Relaxed structures: SnGeSi8

In SnGeSi8, every Si atom was replaced by C or Pb. Each began in the structure of SnGeSi8, and the atoms and the lattice relaxed within its symmetry.

SnGeSi8 (R3m), relaxed in rev-vdW-DF2 (CP2K):
{"group": "R3m", "cell": {"a": 3.962, "c": 48.701}, "sites": [["Ge", "3a", 0, 0, 0.2989], ["Si", "3a", 0, 0, 0.046], ["Si", "3a", 0, 0, 0.249], ["Si", "3a", 0, 0, 0.4548], ["Si", "3a", 0, 0, 0.5031], ["Si", "3a", 0, 0, 0.6489], ["Si", "3a", 0, 0, 0.6973], ["Si", "3a", 0, 0, 0.8517], ["Si", "3a", 0, 0, 0.9004], ["Sn", "3a", 0, 0, 0.0999]]}

SnGeC8 (R3m), unstable to distortion according to a learned potential, relaxed in rev-vdW-DF2 (CP2K):
{"group": "R3m", "cell": {"a": 2.773, "c": 40.3}, "sites": [["C", "3a", 0, 0, 0.033], ["C", "3a", 0, 0, 0.2444], ["C", "3a", 0, 0, 0.4771], ["C", "3a", 0, 0, 0.5137], ["C", "3a", 0, 0, 0.6495], ["C", "3a", 0, 0, 0.6876], ["C", "3a", 0, 0, 0.8604], ["C", "3a", 0, 0, 0.8986], ["Ge", "3a", 0, 0, 0.2943], ["Sn", "3a", 0, 0, 0.0913]]}

SnGePb8 (R3m), unstable to distortion according to a learned potential, relaxed in rev-vdW-DF2 (CP2K):
{"group": "R3m", "cell": {"a": 4.854, "c": 59.701}, "sites": [["Ge", "3a", 0, 0, 0.6994], ["Pb", "3a", 0, 0, 0.098], ["Pb", "3a", 0, 0, 0.1486], ["Pb", "3a", 0, 0, 0.3022], ["Pb", "3a", 0, 0, 0.3533], ["Pb", "3a", 0, 0, 0.5001], ["Pb", "3a", 0, 0, 0.551], ["Pb", "3a", 0, 0, 0.746], ["Pb", "3a", 0, 0, 0.9505], ["Sn", "3a", 0, 0, 0.9009]]}
